Relaxed structures: Mn10Ge3Si3

One point defect at a time was put into Mn10Ge3Si3: Mn vacancy (next to 3 Ge, 2 Mn and 3 Si); N interstitial. The perfect cell has 32 atoms. Its lattice was held, and the atoms relaxed.

A neutral Mn vacancy (next to 3 Ge, 2 Mn and 3 Si) in Mn10Ge3Si3 (P-62m), 32-atom cell, spin-polarized, relaxed in r2SCAN:
{"group": "P3", "cell": {"a": 7.062, "c": 9.822}, "sites": [["Ge", "3d", 0.4006, 0.0024, 0.4992], ["Ge", "3d", 0.4041, 0.0068, 0.006], ["Mn", "1b", "1/3", "2/3", 0.1272], ["Mn", "1b", "1/3", "2/3", 0.3732], ["Mn", "1b", "1/3", "2/3", 0.6273], ["Mn", "1b", "1/3", "2/3", 0.8731], ["Mn", "1c", "2/3", "1/3", 0.3584], ["Mn", "1c", "2/3", "1/3", 0.6274], ["Mn", "1c", "2/3", "1/3", 0.8791], ["Mn", "3d", 0.0006, 0.2431, 0.2522], ["Mn", "3d", 0.0009, 0.2441, 0.7492], ["Mn", "3d", 0.0018, 0.7595, 0.5024], ["Mn", "3d", 0.0032, 0.7605, 0.9969], ["Si", "3d", 0.396, 0.3956, 0.7498], ["Si", "3d", 0.3962, 0.3961, 0.2467]]}

A neutral Mn vacancy (next to 3 Ge, 2 Mn and 3 Si) in Mn10Ge3Si3 (P-62m), 32-atom cell, spin-polarized, relaxed in PBEsol:
{"group": "P3", "cell": {"a": 6.904, "c": 9.584}, "sites": [["Ge", "3d", 0.3989, 0.002, 0.4983], ["Ge", "3d", 0.408, 0.0138, 0.0074], ["Mn", "1b", "1/3", "2/3", 0.1267], ["Mn", "1b", "1/3", "2/3", 0.3726], ["Mn", "1b", "1/3", "2/3", 0.6279], ["Mn", "1b", "1/3", "2/3", 0.8743], ["Mn", "1c", "2/3", "1/3", 0.3603], ["Mn", "1c", "2/3", "1/3", 0.6271], ["Mn", "1c", "2/3", "1/3", 0.8745], ["Mn", "3d", 0.0011, 0.7563, 0.5], ["Mn", "3d", 0.0015, 0.2441, 0.253], ["Mn", "3d", 0.0066, 0.7643, 0.9945], ["Mn", "3d", 0.2495, 0, 0.752], ["Si", "3d", 0.0003, 0.6072, 0.7509], ["Si", "3d", 0.3969, 0.3924, 0.2469]]}

A neutral N interstitial in Mn10Ge3Si3 (P-62m), 32-atom cell, spin-polarized, relaxed in r2SCAN:
{"group": "P31m", "cell": {"a": 7.062, "c": 9.822}, "sites": [["Ge", "3c", 0, 0.3977, 0.9992], ["Ge", "3c", 0, 0.4071, 0.4954], ["Mn", "2b", "1/3", "2/3", 0.127], ["Mn", "2b", "1/3", "2/3", 0.3709], ["Mn", "2b", "1/3", "2/3", 0.6272], ["Mn", "2b", "1/3", "2/3", 0.8738], ["Mn", "3c", 0, 0.2362, 0.7463], ["Mn", "3c", 0, 0.244, 0.2497], ["Mn", "3c", 0, 0.7574, 0.0003], ["Mn", "3c", 0, 0.7649, 0.5043], ["N", "1a", 0, 0, 0.6246], ["Si", "3c", 0, 0.5951, 0.7552], ["Si", "3c", 0, 0.6049, 0.2505]]}

A neutral N interstitial in Mn10Ge3Si3 (P-62m), 32-atom cell, spin-polarized, relaxed in PBEsol:
{"group": "P31m", "cell": {"a": 6.904, "c": 9.584}, "sites": [["Ge", "3c", 0, 0.3942, 0.9998], ["Ge", "3c", 0, 0.4071, 0.4952], ["Mn", "2b", "1/3", "2/3", 0.1271], ["Mn", "2b", "1/3", "2/3", 0.3703], ["Mn", "2b", "1/3", "2/3", 0.6275], ["Mn", "2b", "1/3", "2/3", 0.8739], ["Mn", "3c", 0, 0.2315, 0.7444], ["Mn", "3c", 0, 0.2488, 0.2503], ["Mn", "3c", 0, 0.7524, 0.9993], ["Mn", "3c", 0, 0.7694, 0.5068], ["N", "1a", 0, 0, 0.6257], ["Si", "3c", 0, 0.5962, 0.7556], ["Si", "3c", 0, 0.6085, 0.2492]]}
